Relaxed structures: PtPd3Cu3

Films of PtPd3Cu3 were cut with (0001) or (10-11) faces. Each has the bulk's composition, and bare surfaces. Indices refer to the conventional cell of the ordered crystal (R-3). On the hexagonal axes of the simpler crystal in which Cu and Pd aren't told apart, (0001) is of the type {0001}. The in-plane lattice was held at the bulk's, and all atoms relaxed.

PtPd3Cu3 (R-3), relaxed in PBEsol:
{"group": "R-3", "cell": {"a": 7.041, "c": 13.053}, "sites": [["Cu", "18f", 0.0477, 0.2344, 0.9179], ["Pd", "18f", 0.0389, 0.2404, 0.4152], ["Pt", "6c", 0, 0, 0.2423]]}

The (0001) surface of PtPd3Cu3 (R-3), 8.7 Å film, relaxed in r2SCAN:
28
Lattice="7.0861 0 0 -3.543 6.1367 0 0 0 19.7282" pbc="T T F"
Pt 0 0 6.543
Cu 2.557 0.913 6.646
Cu 5.017 1.759 6.646
Pd 0.568 2.614 6.57
Cu 3.055 3.466 6.646
Pd -1.563 4.338 6.57
Pd 0.995 5.322 6.57
Cu 4.041 0.601 8.74
Cu 2.043 2.337 8.74
Cu 4.545 3.199 8.74
Pd -0.566 1.49 8.759
Pd 2.536 4.901 8.759
Pd -1.969 5.882 8.759
Pt 0 4.091 8.891
Pt 3.543 2.046 10.838
Pd 5.512 0.255 10.97
Pd 1.007 1.235 10.97
Cu -1.002 2.938 10.988
Cu 1.5 3.8 10.988
Pd 4.109 4.646 10.97
Cu -0.498 5.536 10.988
Cu 0.488 2.671 13.082
Cu -1.474 4.378 13.082
Cu 0.986 5.224 13.082
Pt 0 0 13.185
Pd 2.548 0.815 13.159
Pd 5.106 1.799 13.159
Pd 2.975 3.523 13.159

The (0001) surface of PtPd3Cu3 (R-3), 8.7 Å film, relaxed in PBEsol:
28
Lattice="7.0407 0 0 -3.5203 6.0974 0 0 0 19.7282" pbc="T T F"
Pt 0 0 6.568
Pd 0.553 2.596 6.594
Pd -1.549 4.32 6.594
Pd 0.995 5.279 6.594
Cu 2.541 0.902 6.658
Cu 4.989 1.749 6.658
Cu 3.031 3.446 6.658
Cu 4.015 0.599 8.748
Cu 2.031 2.321 8.748
Cu 4.515 3.178 8.748
Pd -0.558 1.478 8.768
Pd 2.519 4.875 8.768
Pd -1.961 5.841 8.768
Pt 0 4.065 8.883
Pt 3.52 2.032 10.845
Pd 5.481 0.256 10.96
Pd 1.001 1.222 10.96
Cu -0.994 2.92 10.98
Cu 1.489 3.776 10.98
Pd 4.078 4.619 10.96
Cu -0.495 5.499 10.98
Pd 2.525 0.819 13.135
Pd 5.069 1.777 13.135
Cu 0.489 2.651 13.071
Pd 2.967 3.501 13.135
Cu -1.469 4.348 13.071
Cu 0.98 5.195 13.071
Pt 0 0 13.16

The (10-11) surface of PtPd3Cu3 (R-3), 11.0 Å film, relaxed in r2SCAN:
28
Lattice="5.9924 0.0003 0 -1.8031 5.7147 0 0 0 23.5421" pbc="T T F"
Pd 4.872 2.801 6.634
Pd 2.325 3.955 6.955
Cu -0.018 4.923 7.438
Pt 5.536 0.39 7.641
Pd 2.906 1.435 7.877
Cu 0.631 2.687 8.442
Cu 4.182 3.849 8.845
Cu 1.781 4.974 9.211
Cu 1.224 0.374 9.598
Pd 4.799 1.566 9.919
Pt 2.335 2.687 10.322
Cu 0.008 3.78 10.755
Pd 3.648 4.896 11.145
Pd 2.983 0.259 11.536
Pd 0.624 1.49 12.006
Pd 4.149 2.568 12.397
Cu 1.796 3.684 12.788
Pt -0.531 4.777 13.22
Pd 4.801 0.183 13.623
Cu 2.383 1.375 13.944
Cu 0.023 2.49 14.331
Cu 3.614 3.615 14.697
Cu 1.173 4.777 15.1
Pd 0.701 0.314 15.665
Pt 4.063 1.359 15.901
Cu 1.822 2.54 16.104
Pd -0.521 3.509 16.587
Pd 2.924 4.663 16.908

The (10-11) surface of PtPd3Cu3 (R-3), 11.0 Å film, relaxed in PBEsol:
28
Lattice="5.9545 0 0 -1.792 5.6785 0 0 0 23.5421" pbc="T T F"
Pd 4.83 2.786 6.669
Pd 2.32 3.919 6.991
Cu -0.014 4.899 7.45
Pt 5.49 0.391 7.655
Pd 2.896 1.433 7.91
Cu 0.626 2.668 8.462
Cu 4.161 3.829 8.869
Cu 1.769 4.941 9.23
Cu 1.212 0.368 9.609
Pd 4.769 1.547 9.932
Pt 2.328 2.662 10.336
Cu 0.008 3.754 10.762
Pd 3.617 4.864 11.156
Pd 2.966 0.262 11.544
Pd 0.618 1.476 11.998
Pd 4.129 2.552 12.386
Cu 1.784 3.662 12.78
Pt -0.535 4.754 13.206
Pd 4.77 0.191 13.61
Cu 2.372 1.37 13.933
Cu 0.023 2.475 14.312
Cu 3.586 3.587 14.673
Cu 1.166 4.748 15.08
Pd 0.688 0.305 15.633
Pt 4.049 1.347 15.887
Cu 1.806 2.517 16.092
Pd -0.528 3.497 16.551
Pd 2.917 4.63 16.873
